AgBiOCl2 (Cmcm)

AgBiOCl2 was modelled from AgBiSCl2 (Cmcm) by replacing S by O.

The geometry is from rev-vdW-DF2 (VASP, 520 eV cutoff) under symmetry constraints. Single-point runs followed with the hybrid HSE06@PBE (GPAW) and r2SCAN+rVV10 (VASP).

Computing times, on virtual CPUs of a shared Intel Xeon server
Method | k-points | One run
rev-vdW-DF2 (VASP) | 6×6×3 | not given
r2SCAN+rVV10 (VASP) | 6×6×3 | not given
HSE06@PBE (GPAW) | 4×4×2 | 8.7 min on 6 CPUs
One run is the wall time to compute the 10-atom cell from scratch, at fixed geometry with those k-points, plus any analysis of its bands, orbitals and charges, which differs between methods.

Spin-orbit coupling is left out of the properties listed below, though the crystal holds Bi.

The crystal is orthorhombic (Cmcm). Its primitive cell in POSCAR format:
AgBiOCl2
1.0
1.8195 -6.6753 0
1.8195 6.6753 0
0 0 8.6652
O Cl Ag Bi
2 4 2 2
Direct
0.1012 0.8988 0.25
0.8988 0.1012 0.75
0.3555 0.6445 0.0629
0.6445 0.3555 0.9371
0.6445 0.3555 0.5629
0.3555 0.6445 0.4371
0 0 0
0 0 0.5
0.6947 0.3053 0.25
0.3053 0.6947 0.75

Ag has 4 Cl at 2.71 and 2 O at 2.55 Å; Bi has 2 Cl at 2.79 and 2 O at 2.21 Å.

Property | Method and value
Band gap (eV) | rev-vdW-DF2 gives 1.13, HSE06@PBE gives 2.64, r2SCAN+rVV10 gives 1.48
Formation energy (eV/atom) | rev-vdW-DF2 gives −0.924
Volume per atom (Å³) | rev-vdW-DF2 gives 21.05

In rev-vdW-DF2 the gap is direct; the valence edge is mainly Ag d and O p; the conduction edge is mainly Bi p.